Relaxed structures: BiSbI6

In a sheet of BiSbI6, a fraction x of the I atoms was replaced by Br. Every composition used one cell of 8 atoms with 6 of these sites, and the atoms and the in-plane lattice relaxed.

A sheet of BiSbI5Br, relaxed in PBE (Quantum ESPRESSO):
8
Lattice="7.7416 0.0036 0 -3.8676 6.584 0 0 0 16.5631" pbc="T T F"
I 2.438 0.115 6.439
I 6.372 2.03 6.426
Br 2.849 4.438 6.653
Bi 3.872 2.205 8.265
Sb 3.874 6.576 8.258
I 1.304 2.081 10.047
I 5.24 0.092 10.059
I 5.028 4.432 10.106

A sheet of BiSbI2Br4, relaxed in PBE (Quantum ESPRESSO):
8
Lattice="7.4117 0.0566 0 -3.6568 6.4471 0 0 0 16.4218" pbc="T T F"
I 2.634 4.365 6.325
Br 2.364 0.19 6.593
Br 6.171 2.002 6.578
Sb 7.406 0.06 8.211
Bi 3.721 2.187 8.211
Br 5.107 0.158 9.844
Br 4.772 4.361 9.829
I 1.292 2.041 10.097

A sheet of BiSbIBr5, relaxed in PBE (Quantum ESPRESSO):
8
Lattice="7.4081 0.0629 0 -3.6495 6.3272 0 0 0 16.3747" pbc="T T F"
I 2.395 0.088 6.333
Br 6.106 2.02 6.562
Br 2.67 4.325 6.574
Bi 3.724 2.15 8.208
Sb 3.754 6.385 8.214
Br 1.325 1.92 9.846
Br 5.083 0.221 9.887
Br 4.758 4.338 9.875

A sheet of BiSbBr6, relaxed in PBE (Quantum ESPRESSO):
8
Lattice="7.3002 0 0 -3.6501 6.3221 0 0 0 16.3276" pbc="T T F"
Br 2.307 0.142 6.497
Br 6.024 1.927 6.497
Br 2.62 4.253 6.497
Sb 0 0 8.164
Bi 3.65 2.107 8.164
Br 4.993 0.142 9.831
Br 1.276 1.927 9.831
Br 4.681 4.253 9.831
